Tetragonal TiMoCo4Ag2 from first principles

This crystal was modelled from TiNbCo4Ag2 (P-4m2; itself made from TiCo3 by substitution) by replacing Nb by Mo.

We optimised the atoms and lattice with plane-wave PBEsol in VASP, keeping the symmetry. We then ran r2SCAN (Quantum ESPRESSO) on the result. For comparison we relaxed it with the hybrid HSE06 (our DFT code) and the machine-learned potential MACE-MPA-0.

Computing times, on virtual CPUs of a shared AMD EPYC server
Method | k-points | One run
PBEsol (VASP) | 10×10×5 | not given
TM (VASP) | 10×10×5 | not given
r2SCAN (Quantum ESPRESSO) | 10×10×5 | 4 min on 16 CPUs
HSE06 (our DFT code) | 8×8×4 | not given
MACE-MPA-0 | n/a | under 1 s on 1 CPU
PBEsol+DMFT (w2dynamics) | 12×12×6 | not given
One run is the wall time to compute the 8-atom cell from scratch, at fixed geometry with those k-points, plus any analysis of its bands, orbitals and charges, which differs between methods. DMFT's k-points and times are for primitive cells, which can have fewer atoms, and one run covers its bands and all the iterations of its loop.

The properties listed below are for a state with no moment on Co. HSE06 tends to make a metal's bands too wide and its moments too large, so a GGA is often nearer to measurement. The density of states is a broadened average over interpolated bands, and can be 20% or more from the value at the Fermi level itself.

Method | Formation energy (eV/atom) | Volume per atom (Å³) | Bulk modulus (GPa) | Density of states at E_F (states/eV per atom)
PBEsol | 0.188 | 12.72 | n/a | 0.55
HSE06 | 0.731 | 12.80 | n/a | 0.32
MACE-MPA-0 | 0.252 | 13.58 | 161 | n/a
r2SCAN | n/a | n/a | n/a | 0.48

It has no band gap in PBEsol. It has none in HSE06 either. Dynamical mean-field theory (PBEsol+DMFT in w2dynamics; U = 7.3 eV and J = 0.88 eV on Co d; U = 3.2 eV and J = 0.53 eV on Mo d; U = 3.7 eV and J = 0.57 eV on Ti d) describes the paramagnet at 600 K. Such results depend on U and J. The paramagnet is a Fermi liquid. It has a mass enhancement of 1.3 and no large unscreened d moment.

At 0 K, MACE-MPA-0 finds no imaginary vibration in a supercell of 32 atoms. In PBEsol it is unstable against its elements.

data_TiMoCo4Ag2
_symmetry_space_group_name_H-M 'P-4m2'
_symmetry_Int_Tables_number 115
_cell_length_a 3.608
_cell_length_b 3.608
_cell_length_c 7.817
_cell_angle_alpha 90
_cell_angle_beta 90
_cell_angle_gamma 90
loop_
_atom_site_label
_atom_site_fract_x
_atom_site_fract_y
_atom_site_fract_z
Ti1 0 0 0
Co1 0.5 0.5 0
Co2 0 0.5 0.2669
Co3 0.5 0.5 0.5
Mo1 0 0 0.5
Ag1 0.5 0 0.2445